Relaxed structures from a DFT study of interstitial Ti in BN (F-43m)

They can include metastable forms and reference structures, such as a clean host or a free molecule. Learned potentials proposed many of the starting structures, and made any amorphous part.

A periodic cell (B140N140Ti, charge +2), relaxed in r2SCAN with forces of up to 0.11 eV/Å left:
281
Lattice="0 -10.829 -7.2194 10.829 7.2194 0 7.2194 0 10.829" pbc="T T T"
N 0.898 -9.928 -6.33
N 2.688 -8.129 -6.343
N 9.936 -4.502 -6.332
B 3.538 -9.068 -5.485
B 5.382 -7.185 -5.542
B 7.265 -5.339 -5.484
B 1.796 -7.22 -5.422
B 9.044 -3.582 -5.433
B 10.831 -1.797 -5.425
N 4.423 -8.171 -4.568
N 6.369 -6.226 -4.568
N 2.678 -9.951 -4.529
N 0.905 -8.12 -4.518
N 2.712 -6.321 -4.513
N 4.521 -4.514 -4.513
N 8.15 -4.478 -4.529
N 6.322 -2.704 -4.517
N 9.938 -2.694 -4.52
B 7.608 -6.831 -3.83
B 1.793 -9.025 -3.614
B 3.577 -7.221 -3.596
B 1.804 -5.413 -3.61
B 5.42 -5.38 -3.596
B 9.106 -5.332 -3.614
B 3.611 -3.608 -3.611
B 7.231 -3.59 -3.616
B 10.847 -3.588 -3.616
B 9.029 -1.796 -3.616
B 10.828 0.003 -3.614
N 2.704 -8.126 -2.705
N 4.539 -6.342 -2.711
N 8.212 -6.226 -2.683
N 2.717 -4.52 -2.712
N 6.328 -4.507 -2.708
N 9.961 -4.475 -2.705
N 4.515 -2.712 -2.713
N 8.129 -2.702 -2.71
N 11.738 -2.699 -2.707
N 6.319 -0.906 -2.713
N 9.928 -0.899 -2.709
N 8.122 0.902 -2.71
N 11.735 0.901 -2.712
N 6.317 -8.12 -2.185
B 3.576 -9.025 -1.778
B 3.609 -5.414 -1.797
B 7.224 -5.379 -1.778
B 10.84 -5.407 -1.797
B 1.811 -3.614 -1.813
B 5.413 -3.606 -1.805
B 9.033 -3.591 -1.799
B 12.622 -3.614 -1.797
B 3.607 -1.813 -1.816
B 7.22 -1.807 -1.812
B 10.829 -1.796 -1.803
B 5.411 -0.012 -1.819
B 9.026 0.001 -1.813
B 12.626 0.004 -1.799
B 7.221 1.801 -1.817
B 10.835 1.805 -1.814
B 5.379 -7.181 -1.636
N 2.705 -6.318 -0.901
N 9.939 -6.309 -0.891
N 4.514 -4.512 -0.903
N 8.13 -4.496 -0.893
N 11.731 -4.51 -0.895
N 2.708 -2.714 -0.912
N 6.318 -2.713 -0.909
N 9.929 -2.697 -0.898
N 13.523 -2.711 -0.892
N 0.905 -0.908 -0.91
N 4.508 -0.915 -0.917
N 8.122 -0.905 -0.909
N 11.729 -0.899 -0.898
N 6.316 0.893 -0.911
N 9.93 0.904 -0.909
N 8.127 2.707 -0.911
N 11.739 2.705 -0.914
N 9.935 4.51 -0.912
N 4.458 -8.125 -0.842
N 8.174 -8.115 -0.841
N 6.324 -6.262 -0.841
B 5.398 -9.036 0.035
B 3.581 -7.218 0.035
B 7.234 -7.202 0.037
B 5.415 -5.385 0.035
B 9.03 -5.406 0.012
B 12.635 -5.415 0.004
B 3.604 -3.615 -0.005
B 7.221 -3.602 0.01
B 10.827 -3.605 0.006
B 14.434 -3.612 0.009
B 1.804 -1.813 -0.015
B 5.406 -1.827 -0.02
B 9.024 -1.802 0.004
B 12.624 -1.802 0.012
B 3.592 -0.024 -0.029
B 7.213 -0.023 -0.026
B 10.829 0.003 0.003
B 5.397 1.781 -0.038
B 9.045 1.809 -0.027
B 12.633 1.806 -0.002
B 7.242 3.63 -0.04
B 10.849 3.612 -0.022
B 9.045 5.432 -0.029
N 6.315 -8.118 0.908
N 4.506 -6.309 0.915
N 8.13 -6.305 0.919
N 11.736 -6.316 0.908
N 2.704 -4.516 0.9
N 6.318 -4.493 0.922
N 9.929 -4.507 0.909
N 13.534 -4.511 0.905
N 4.506 -2.717 0.895
N 8.122 -2.702 0.909
N 11.725 -2.703 0.908
N 15.332 -2.711 0.917
N 2.699 -0.915 0.889
N 6.308 -0.927 0.878
N 9.924 -0.898 0.908
N 13.516 -0.898 0.921
N 4.493 0.879 0.869
N 8.132 0.89 0.881
N 11.729 0.904 0.905
N 6.319 2.706 0.872
N 9.948 2.713 0.877
N 8.143 4.532 0.87
N 11.737 4.511 0.891
B 5.37 -0.077 1.737
B 7.255 1.769 1.678
B 9.098 3.651 1.735
B 7.219 -9.025 1.804
B 5.411 -7.213 1.812
B 9.027 -7.217 1.81
B 7.22 -5.406 1.818
B 10.83 -5.411 1.805
B 5.41 -3.607 1.813
B 9.024 -3.607 1.812
B 12.633 -3.601 1.804
B 16.245 -3.61 1.806
B 3.59 -1.832 1.79
B 7.215 -1.814 1.805
B 10.827 -1.803 1.813
B 14.432 -1.798 1.813
B 1.787 -0.014 1.784
B 9.032 -0.009 1.813
B 12.625 0.002 1.818
B 10.837 1.806 1.801
B 14.434 1.807 1.813
B 12.632 3.603 1.798
B 10.848 5.427 1.784
N 6.317 -9.923 2.702
N 8.118 -8.12 2.7
N 6.317 -6.312 2.71
N 9.928 -6.315 2.708
N 4.508 -4.51 2.712
N 8.124 -4.507 2.715
N 11.733 -4.506 2.705
N 15.345 -4.506 2.699
N 6.313 -2.704 2.713
N 9.925 -2.705 2.714
N 13.534 -2.698 2.706
N 4.483 -0.936 2.694
N 8.115 -0.9 2.712
N 11.723 -0.898 2.716
N 15.339 -0.897 2.708
N 6.267 0.81 2.653
N 9.922 0.907 2.711
N 13.53 0.906 2.713
N 11.728 2.706 2.706
N 8.212 2.755 2.652
N 9.956 4.536 2.691
N 13.525 4.5 2.703
N 11.732 6.317 2.697
B 5.027 1.416 3.389
Ti 6.317 2.708 3.373
B 9.007 -9.031 3.587
B 7.218 -7.216 3.607
B 10.812 -7.225 3.586
B 5.413 -5.413 3.613
B 9.023 -5.412 3.613
B 12.642 -5.392 3.585
B 7.218 -3.611 3.616
B 10.83 -3.605 3.613
B 14.446 -3.587 3.592
B 5.404 -1.823 3.612
B 9.024 -1.808 3.618
B 12.633 -1.799 3.612
B 16.247 -1.795 3.603
B 3.528 -0.082 3.607
B 7.215 -0.036 3.628
B 10.829 -0.001 3.619
B 14.438 0.004 3.612
B 9.057 1.806 3.627
B 12.634 1.804 3.614
B 10.841 3.611 3.607
B 14.433 3.602 3.611
B 12.615 5.394 3.605
N 8.123 -6.316 4.512
N 11.724 -6.305 4.491
N 6.316 -4.512 4.515
N 9.931 -4.512 4.516
N 13.545 -4.488 4.488
N 4.505 -2.712 4.516
N 8.121 -2.708 4.516
N 11.731 -2.704 4.514
N 15.347 -2.695 4.503
N 6.307 -0.909 4.518
N 9.919 -0.898 4.517
N 13.535 -0.899 4.513
N 17.148 -0.897 4.507
N 4.422 0.813 4.536
N 8.095 0.927 4.512
N 11.728 0.903 4.515
N 15.341 0.904 4.513
N 9.929 2.713 4.517
N 13.533 2.706 4.515
N 11.723 4.506 4.515
N 13.501 6.282 4.516
B 7.219 -5.414 5.414
B 10.822 -5.404 5.419
B 5.413 -3.615 5.417
B 9.025 -3.61 5.417
B 12.639 -3.596 5.409
B 7.221 -1.815 5.423
B 10.829 -1.803 5.418
B 14.443 -1.796 5.409
B 5.41 -0.035 5.442
B 9.025 -0.004 5.427
B 12.635 0 5.415
B 16.244 0.003 5.411
B 10.836 1.801 5.423
B 14.439 1.803 5.415
B 9.058 3.613 5.443
B 12.633 3.603 5.418
B 14.43 5.397 5.423
B 7.254 1.769 5.583
N 8.125 -4.514 6.316
N 6.316 -2.711 6.319
N 9.93 -2.71 6.316
N 8.121 -0.907 6.32
N 11.733 -0.904 6.316
N 15.343 -0.899 6.314
N 9.928 0.902 6.321
N 13.536 0.902 6.317
N 17.148 0.903 6.315
N 11.731 2.706 6.322
N 15.34 2.705 6.317
N 13.532 4.506 6.322
N 15.333 6.303 6.327
N 6.31 0.85 6.377
B 7.223 -3.613 7.217
B 9.028 -1.811 7.218
B 12.635 -1.805 7.215
B 10.831 -0.006 7.217
B 14.44 0 7.214
B 12.635 1.8 7.218
B 16.245 1.804 7.215
B 10.838 3.611 7.229
B 14.439 3.604 7.218
B 16.243 5.404 7.226
B 7.218 -0.029 7.25
B 9.051 1.805 7.251
N 8.127 -2.713 8.117
N 6.317 -0.92 8.135
N 9.928 -0.908 8.116
N 8.126 0.896 8.129
N 11.732 0.897 8.119
N 9.943 2.708 8.138
N 13.536 2.704 8.122
N 17.149 2.705 8.117
N 15.341 4.508 8.122
B 7.226 -1.813 9.021
B 9.023 -0.008 9.019
B 10.831 1.797 9.02
B 12.637 3.609 9.016
B 16.253 3.61 9.012
B 14.444 5.421 9.014
N 9.923 0.894 9.916
N 11.732 2.703 9.923
N 13.54 4.517 9.92
B 7.222 0.004 10.814

A periodic cell (B140N140Ti), relaxed in r2SCAN:
281
Lattice="0 -10.829 -7.2194 10.829 7.2194 0 7.2194 0 10.829" pbc="T T T"
B 10.822 -3.61 -7.217
N 0.895 -9.917 -6.314
N 2.7 -8.1 -6.305
N 9.92 -4.506 -6.31
B 3.608 -9.011 -5.406
B 1.84 -7.158 -5.361
B 5.415 -7.217 -5.405
B 7.212 -5.419 -5.409
B 9.007 -3.621 -5.417
B 10.816 -1.814 -5.419
N 2.705 -9.917 -4.509
N 0.89 -8.09 -4.518
N 4.519 -8.118 -4.5
N 6.319 -6.317 -4.501
N 4.529 -4.501 -4.486
N 8.116 -4.514 -4.506
N 6.299 -2.725 -4.504
N 9.915 -2.703 -4.516
N 2.767 -6.293 -4.44
B 1.797 -9.01 -3.614
B 3.635 -7.211 -3.58
B 7.222 -7.221 -3.604
B 5.427 -5.411 -3.59
B 9.023 -5.414 -3.606
B 3.652 -3.579 -3.575
B 7.221 -3.612 -3.6
B 10.825 -3.606 -3.609
B 5.427 -1.791 -3.596
B 9.026 -1.801 -3.61
B 10.873 0.064 -3.574
B 1.901 -5.368 -3.51
N 2.709 -8.12 -2.704
N 6.323 -8.126 -2.703
N 4.536 -6.314 -2.68
N 8.124 -6.318 -2.702
N 6.327 -4.509 -2.691
N 9.924 -4.511 -2.708
N 4.54 -2.685 -2.681
N 8.125 -2.704 -2.703
N 11.725 -2.702 -2.714
N 6.329 -0.889 -2.699
N 9.927 -0.879 -2.717
N 8.144 0.915 -2.715
N 2.773 -4.476 -2.639
N 11.791 0.931 -2.65
B 3.603 -9.035 -1.817
B 5.423 -7.227 -1.799
B 3.643 -5.404 -1.77
B 7.226 -5.416 -1.796
B 10.828 -5.416 -1.806
B 1.835 -3.575 -1.762
B 5.434 -3.599 -1.786
B 9.024 -3.609 -1.802
B 12.628 -3.614 -1.813
B 3.632 -1.783 -1.783
B 7.23 -1.795 -1.797
B 10.823 -1.796 -1.815
B 5.428 0.014 -1.794
B 9.031 0.013 -1.811
B 12.649 0.008 -1.789
B 7.233 1.813 -1.807
B 10.849 1.836 -1.781
N 4.503 -8.139 -0.92
N 8.128 -8.127 -0.905
N 2.712 -6.314 -0.898
N 6.324 -6.324 -0.896
N 9.926 -6.32 -0.901
N 4.535 -4.502 -0.88
N 8.124 -4.514 -0.895
N 11.726 -4.518 -0.908
N 2.73 -2.681 -0.874
N 6.331 -2.7 -0.889
N 9.922 -2.706 -0.906
N 13.525 -2.719 -0.916
N 0.912 -0.88 -0.879
N 4.528 -0.887 -0.887
N 8.127 -0.895 -0.9
N 11.723 -0.903 -0.91
N 6.328 0.912 -0.897
N 9.929 0.917 -0.904
N 8.125 2.719 -0.896
N 11.742 2.734 -0.885
N 9.93 4.54 -0.878
B 5.401 -9.061 -0.038
B 3.586 -7.236 -0.03
B 7.217 -7.236 -0.011
B 5.417 -5.421 0
B 9.024 -5.419 0.004
B 12.63 -5.423 -0.005
B 3.624 -3.596 0.013
B 7.227 -3.608 0.01
B 10.821 -3.615 -0.004
B 14.426 -3.629 -0.02
B 1.816 -1.786 0.02
B 5.428 -1.795 0.013
B 9.024 -1.803 0.001
B 12.614 -1.818 -0.019
B 3.62 0.013 0.014
B 7.228 0.007 0.005
B 10.819 0.004 -0.012
B 5.419 1.813 0.007
B 9.026 1.814 0
B 12.626 1.812 -0.007
B 7.217 3.612 0.004
B 10.832 3.629 0.013
B 9.017 5.421 0.008
N 6.297 -8.175 0.846
N 4.471 -6.341 0.85
N 8.117 -6.328 0.907
N 11.728 -6.321 0.904
N 2.69 -4.504 0.885
N 6.32 -4.519 0.912
N 9.92 -4.519 0.908
N 13.525 -4.526 0.891
N 4.526 -2.699 0.915
N 8.124 -2.71 0.912
N 11.718 -2.719 0.891
N 15.321 -2.738 0.873
N 2.715 -0.889 0.916
N 6.327 -0.897 0.913
N 9.922 -0.901 0.896
N 13.507 -0.922 0.872
N 4.517 0.913 0.912
N 8.127 0.91 0.905
N 11.714 0.904 0.883
N 6.319 2.712 0.91
N 9.927 2.718 0.905
N 8.117 4.516 0.909
N 11.735 4.528 0.913
B 7.207 -9.083 1.749
B 5.338 -7.302 1.695
B 14.383 1.792 1.746
B 9.024 -7.218 1.809
B 7.215 -5.427 1.796
B 10.819 -5.421 1.814
B 5.427 -3.61 1.812
B 9.02 -3.618 1.819
B 12.615 -3.629 1.792
B 16.227 -3.64 1.782
B 14.394 -1.85 1.76
B 3.619 -1.797 1.815
B 7.228 -1.807 1.818
B 10.817 -1.812 1.794
B 1.806 0.01 1.813
B 5.421 0.005 1.813
B 9.027 0.004 1.802
B 12.596 -0.014 1.769
B 7.223 1.808 1.809
B 10.825 1.81 1.797
B 9.023 3.615 1.808
B 12.632 3.619 1.806
B 10.828 5.423 1.812
N 6.211 -6.429 2.546
N 4.458 -4.513 2.649
N 15.273 -0.97 2.64
N 6.293 -9.979 2.666
N 8.121 -8.181 2.653
N 9.916 -6.317 2.731
N 8.116 -4.524 2.739
N 11.724 -4.52 2.707
N 15.324 -4.53 2.699
N 6.329 -2.715 2.73
N 9.93 -2.706 2.709
N 13.506 -2.737 2.687
N 4.52 -0.9 2.713
N 8.133 -0.896 2.711
N 11.714 -0.911 2.69
N 6.324 0.904 2.712
N 9.93 0.909 2.703
N 13.479 0.883 2.654
N 8.125 2.71 2.711
N 11.729 2.713 2.702
N 9.926 4.517 2.71
N 13.54 4.516 2.71
N 11.73 6.324 2.71
B 7.012 -7.51 3.324
B 5.128 -5.622 3.319
B 16.161 -1.915 3.533
B 14.328 -0.077 3.527
B 9.024 -9.017 3.622
B 10.823 -7.213 3.623
B 12.621 -5.424 3.613
B 10.844 -3.595 3.618
B 14.402 -3.648 3.596
B 5.428 -1.811 3.616
B 9.054 -1.78 3.618
B 12.604 -1.828 3.593
B 3.611 0 3.609
B 7.229 0 3.612
B 10.835 0.008 3.603
B 5.419 1.802 3.612
B 9.03 1.808 3.608
B 12.623 1.803 3.593
B 10.829 3.613 3.608
B 14.443 3.609 3.611
B 12.635 5.417 3.61
B 9.059 -5.371 3.674
B 7.272 -3.575 3.671
N 17.033 -1.065 4.406
N 15.179 0.795 4.4
N 11.729 -6.315 4.526
N 9.984 -4.453 4.541
N 13.517 -4.529 4.514
N 15.288 -2.764 4.492
N 4.535 -2.717 4.513
N 11.736 -2.702 4.515
N 8.193 -2.648 4.536
N 6.331 -0.905 4.514
N 9.954 -0.878 4.516
N 13.484 -0.944 4.489
N 4.514 0.896 4.508
N 8.133 0.904 4.513
N 11.738 0.909 4.506
N 9.932 2.71 4.511
N 13.54 2.703 4.501
N 11.732 4.512 4.51
N 13.537 6.313 4.508
Ti 6.4 -6.234 4.596
N 8.316 -6.102 4.733
N 6.538 -4.318 4.727
B 15.954 -0.286 5.208
B 10.853 -5.395 5.446
B 12.627 -3.618 5.422
B 14.38 -1.86 5.402
B 7.25 -1.782 5.434
B 10.864 -1.772 5.426
B 5.418 -0.013 5.405
B 9.043 0.013 5.418
B 12.633 0.002 5.408
B 7.225 1.797 5.41
B 10.838 1.811 5.413
B 14.43 1.8 5.402
B 9.028 3.608 5.415
B 12.638 3.61 5.411
B 14.448 5.404 5.409
B 5.479 -3.575 5.458
B 9.123 -3.514 5.461
B 7.506 -5.129 5.701
N 15.282 -0.957 6.317
N 8.148 -0.886 6.328
N 11.754 -0.88 6.327
N 6.319 0.883 6.3
N 9.943 0.913 6.321
N 13.546 0.905 6.31
N 11.739 2.709 6.315
N 15.373 2.701 6.305
N 13.541 4.505 6.31
N 15.341 6.309 6.309
N 6.346 -2.65 6.377
N 9.995 -2.642 6.353
N 8.309 -4.325 6.504
N 17.361 1.124 6.512
B 9.059 -1.763 7.25
B 7.227 -0.008 7.212
B 10.848 0.02 7.231
B 14.446 0.012 7.219
B 9.033 1.806 7.217
B 12.644 1.812 7.221
B 10.832 3.61 7.221
B 14.453 3.605 7.212
B 16.252 5.43 7.234
B 7.266 -3.511 7.315
B 16.305 1.858 7.255
N 6.32 -0.898 8.127
N 9.953 -0.875 8.144
N 8.13 0.884 8.104
N 11.745 0.916 8.13
N 9.931 2.71 8.125
N 13.546 2.71 8.119
N 15.343 4.515 8.124
N 8.158 -2.639 8.187
N 17.17 2.779 8.181
B 9.038 0.013 9.039
B 10.837 1.815 9.034
B 12.634 3.609 9.026
B 16.252 3.64 9.05
B 14.428 5.403 9.017
B 7.23 -1.77 9.058
N 9.935 0.914 9.94
N 11.734 2.713 9.934
N 13.53 4.507 9.928

A periodic cell (B140N140Ti, charge -2), relaxed in r2SCAN:
281
Lattice="0 -10.829 -7.2194 10.829 7.2194 0 7.2194 0 10.829" pbc="T T T"
N 0.905 -9.934 -6.328
N 2.704 -8.133 -6.33
N 9.936 -4.516 -6.326
B 3.612 -9.005 -5.401
B 1.793 -7.247 -5.436
B 5.413 -7.211 -5.409
B 7.216 -5.41 -5.408
B 9.027 -3.617 -5.419
B 10.824 -1.821 -5.426
N 4.51 -4.56 -4.556
N 2.705 -9.906 -4.496
N 0.886 -8.142 -4.522
N 4.509 -8.106 -4.502
N 2.684 -6.366 -4.548
N 6.312 -6.309 -4.506
N 8.122 -4.511 -4.51
N 6.302 -2.714 -4.485
N 9.922 -2.717 -4.514
B 3.399 -3.833 -3.876
B 1.74 -5.488 -3.655
B 1.796 -9.02 -3.606
B 3.595 -7.216 -3.613
B 7.215 -7.204 -3.608
B 5.404 -5.405 -3.6
B 9.025 -5.408 -3.612
B 7.207 -3.613 -3.596
B 10.827 -3.612 -3.611
B 9.01 -1.82 -3.605
B 10.797 -0.034 -3.615
B 5.422 -1.784 -3.521
N 2.597 -4.675 -2.772
N 2.694 -8.119 -2.702
N 6.309 -8.103 -2.705
N 4.499 -6.312 -2.705
N 8.124 -6.309 -2.707
N 6.325 -4.52 -2.694
N 9.927 -4.51 -2.704
N 8.118 -2.714 -2.694
N 11.725 -2.708 -2.703
N 6.356 -0.861 -2.68
N 9.905 -0.926 -2.703
N 11.676 0.842 -2.716
N 8.113 0.892 -2.701
Ti 2.712 -2.628 -2.604
N 4.732 -2.568 -2.452
B 1.471 -3.897 -1.93
B 3.6 -9.014 -1.802
B 5.403 -7.204 -1.803
B 9.025 -7.207 -1.812
B 3.583 -5.42 -1.803
B 7.219 -5.412 -1.8
B 10.831 -5.412 -1.806
B 9.02 -3.613 -1.796
B 12.631 -3.607 -1.804
B 7.231 -1.803 -1.77
B 10.818 -1.812 -1.798
B 9.007 -0.018 -1.792
B 12.611 -0.009 -1.803
B 5.457 0.053 -1.774
B 10.77 1.748 -1.798
B 7.233 1.816 -1.793
B 5.461 -3.593 -1.746
B 3.983 -1.873 -1.39
N 4.5 -8.113 -0.902
N 8.114 -8.102 -0.913
N 2.689 -6.327 -0.891
N 6.313 -6.313 -0.898
N 9.931 -6.314 -0.904
N 4.512 -4.52 -0.882
N 8.131 -4.518 -0.889
N 11.732 -4.511 -0.9
N 9.925 -2.713 -0.89
N 13.531 -2.705 -0.9
N 0.942 -0.929 -0.937
N 8.128 -0.904 -0.876
N 11.72 -0.913 -0.892
N 6.352 0.942 -0.878
N 9.894 0.868 -0.885
N 8.122 2.713 -0.889
N 9.901 4.5 -0.874
N 6.392 -2.707 -0.821
N 4.636 -0.753 -0.77
N 11.657 2.603 -0.835
N 2.947 -2.586 -0.625
B 5.405 -9.014 -0.005
B 3.599 -7.217 0.005
B 7.212 -7.213 -0.004
B 5.407 -5.413 0.005
B 9.027 -5.418 0.003
B 12.638 -5.414 -0.001
B 7.249 -3.609 0.039
B 10.829 -3.613 0.007
B 14.439 -3.608 -0.002
B 1.886 -1.789 0.025
B 9.028 -1.808 0.022
B 12.629 -1.808 0.006
B 0.025 -0.023 -0.028
B 7.237 0.015 0.027
B 10.82 -0.012 0.016
B 3.637 0.055 0.04
B 5.427 1.826 0.015
B 9.02 1.805 0.015
B 12.625 1.784 0.029
B 7.223 3.618 0.008
B 10.823 3.599 0.017
B 9.025 5.408 0.005
B 3.655 -3.612 0.082
B 5.482 -1.784 0.079
N 6.303 -8.112 0.898
N 4.506 -6.322 0.91
N 8.122 -6.321 0.901
N 11.737 -6.316 0.9
N 2.708 -4.535 0.934
N 6.326 -4.519 0.921
N 9.931 -4.517 0.909
N 13.538 -4.512 0.901
N 8.146 -2.709 0.939
N 11.731 -2.712 0.909
N 15.341 -2.709 0.898
N 9.928 -0.907 0.922
N 13.533 -0.909 0.907
N 4.526 0.948 0.94
N 8.129 0.915 0.924
N 11.726 0.882 0.926
N 6.323 2.724 0.914
N 9.919 2.708 0.921
N 8.117 4.52 0.912
N 11.749 4.509 0.9
N 4.582 -2.705 0.995
N 6.364 -0.879 0.962
N 2.728 -0.848 0.952
B 7.209 -9.02 1.788
B 5.407 -7.221 1.803
B 9.024 -7.228 1.796
B 7.217 -5.422 1.807
B 10.832 -5.421 1.805
B 5.44 -3.607 1.843
B 9.033 -3.615 1.823
B 12.637 -3.614 1.806
B 16.254 -3.621 1.796
B 3.632 -1.789 1.828
B 7.243 -1.797 1.84
B 10.832 -1.809 1.819
B 14.44 -1.812 1.804
B 1.816 0.018 1.815
B 5.426 0.024 1.83
B 9.03 0.009 1.821
B 12.631 -0.01 1.817
B 7.222 1.822 1.815
B 10.829 1.807 1.814
B 14.435 1.795 1.818
B 9.022 3.62 1.809
B 12.641 3.608 1.803
B 10.843 5.416 1.792
N 6.32 -9.937 2.697
N 8.118 -8.127 2.696
N 6.311 -6.327 2.706
N 9.926 -6.329 2.696
N 4.513 -4.522 2.72
N 8.119 -4.522 2.707
N 11.735 -4.518 2.705
N 15.344 -4.516 2.705
N 6.331 -2.705 2.729
N 9.933 -2.711 2.719
N 13.541 -2.713 2.704
N 4.518 -0.881 2.725
N 8.133 -0.889 2.725
N 11.735 -0.909 2.714
N 15.339 -0.913 2.707
N 6.319 0.926 2.72
N 9.93 0.915 2.711
N 13.536 0.889 2.718
N 8.12 2.728 2.708
N 11.733 2.711 2.711
N 9.932 4.524 2.702
N 13.539 4.518 2.711
N 11.734 6.323 2.708
B 9.028 -9.035 3.593
B 7.214 -7.233 3.6
B 10.83 -7.231 3.597
B 5.406 -5.425 3.61
B 9.018 -5.43 3.597
B 12.636 -5.418 3.608
B 7.211 -3.612 3.607
B 10.831 -3.619 3.61
B 14.441 -3.617 3.609
B 5.412 -1.794 3.611
B 9.025 -1.797 3.614
B 12.641 -1.814 3.611
B 16.243 -1.82 3.606
B 3.608 0.016 3.616
B 7.217 0.02 3.611
B 10.833 0.009 3.608
B 14.436 -0.013 3.616
B 5.41 1.823 3.617
B 9.024 1.831 3.599
B 12.635 1.803 3.611
B 10.832 3.624 3.6
B 14.436 3.61 3.606
B 12.636 5.421 3.606
N 8.109 -6.337 4.496
N 11.73 -6.335 4.492
N 6.301 -4.524 4.501
N 9.914 -4.534 4.482
N 13.537 -4.514 4.512
N 4.502 -2.704 4.503
N 8.09 -2.706 4.483
N 11.748 -2.712 4.498
N 15.338 -2.717 4.514
N 6.298 -0.886 4.498
N 9.931 -0.879 4.489
N 13.538 -0.913 4.516
N 17.14 -0.918 4.505
N 4.504 0.919 4.516
N 8.115 0.944 4.487
N 11.737 0.909 4.509
N 15.335 0.889 4.512
N 9.93 2.737 4.492
N 13.535 2.708 4.509
N 11.735 4.521 4.509
N 13.535 6.326 4.513
B 7.197 -5.432 5.399
B 10.816 -5.449 5.383
B 5.397 -3.613 5.4
B 8.977 -3.613 5.369
B 12.628 -3.611 5.425
B 7.188 -1.798 5.389
B 10.844 -1.797 5.386
B 14.425 -1.817 5.43
B 5.405 0.014 5.41
B 12.636 -0.009 5.425
B 16.233 -0.019 5.412
B 9.019 0.054 5.372
B 7.211 1.827 5.408
B 10.831 1.838 5.39
B 14.433 1.799 5.412
B 12.639 3.616 5.411
B 14.438 5.42 5.41
N 9.889 -2.698 6.146
N 8.049 -0.834 6.222
N 8.075 -4.542 6.279
N 6.281 -2.711 6.284
N 11.742 -0.898 6.325
N 15.334 -0.916 6.321
N 6.298 0.925 6.307
N 13.541 0.904 6.317
N 17.124 0.877 6.308
N 9.934 0.979 6.256
N 11.743 2.723 6.309
N 15.329 2.7 6.308
N 13.54 4.519 6.313
N 15.335 6.324 6.311
B 9.13 -1.481 6.962
B 7.146 -3.651 7.193
B 7.199 0.018 7.202
B 14.441 0.002 7.234
B 10.851 0.077 7.185
B 9.022 1.825 7.197
B 12.651 1.82 7.22
B 16.214 1.778 7.22
B 10.835 3.61 7.214
B 14.445 3.612 7.216
B 16.245 5.412 7.208
N 9.864 -0.647 7.929
N 6.319 -0.912 8.107
N 8.089 0.941 8.101
N 11.768 0.942 8.122
N 17.076 2.648 8.114
N 9.931 2.712 8.113
N 13.551 2.72 8.122
N 15.343 4.513 8.119
N 7.893 -2.909 8.18
B 7.215 -1.869 9.015
B 9.036 0.026 8.963
B 10.842 1.806 9.017
B 12.642 3.612 9.024
B 16.236 3.596 9.028
B 14.446 5.414 9.022
N 9.94 0.911 9.918
N 11.741 2.712 9.924
N 13.542 4.515 9.926
